Relaxed structures: InGaAsSb

The amount of Zn in strained InGaAsSb was varied, by putting it in place of one Ga atom in cells of 28 and 16 atoms. In each cell the atoms and the lattice normal to the strained plane relaxed.

Zn substituting for Ga in InGaAsSb (R3m), under +1.5% of biaxial strain in the (0001) plane (on the ordered crystal's own axes), 14.3% Zn, relaxed in LDA (VASP):
{"group": "R3", "cell": {"a": 11.463, "c": 21.0}, "sites": [["As", "3a", 0, 0, 0.9875], ["As", "9b", 0.0457, 0.2384, 0.6545], ["As", "9b", 0.1432, 0.7139, 0.9879], ["Ga", "9b", 0.0511, 0.2393, 0.018], ["Ga", "9b", 0.1395, 0.712, 0.3507], ["In", "3a", 0, 0, 0.8633], ["In", "9b", 0.0459, 0.2341, 0.5304], ["In", "9b", 0.1411, 0.7147, 0.8642], ["Sb", "3a", 0, 0, 0.4734], ["Sb", "9b", 0.0475, 0.2377, 0.1436], ["Sb", "9b", 0.144, 0.7165, 0.4761], ["Zn", "3a", 0, 0, 0.3494]]}

Zn substituting for Ga in InGaAsSb (R3m), under +1.5% of biaxial strain in the (0001) plane (on the ordered crystal's own axes), 25% Zn, relaxed in LDA (VASP):
{"group": "R3m", "cell": {"a": 8.665, "c": 20.972}, "sites": [["As", "3a", 0, 0, 0.3693], ["As", "9b", 0.1678, 0.3356, 0.7019], ["Ga", "9b", 0.1696, 0.3392, 0.3398], ["In", "3a", 0, 0, 0.4938], ["In", "9b", 0.0077, 0.5038, 0.4922], ["Sb", "3a", 0, 0, 0.8853], ["Sb", "9b", 0.0031, 0.5015, 0.8802], ["Zn", "3a", 0, 0, 0.0092]]}
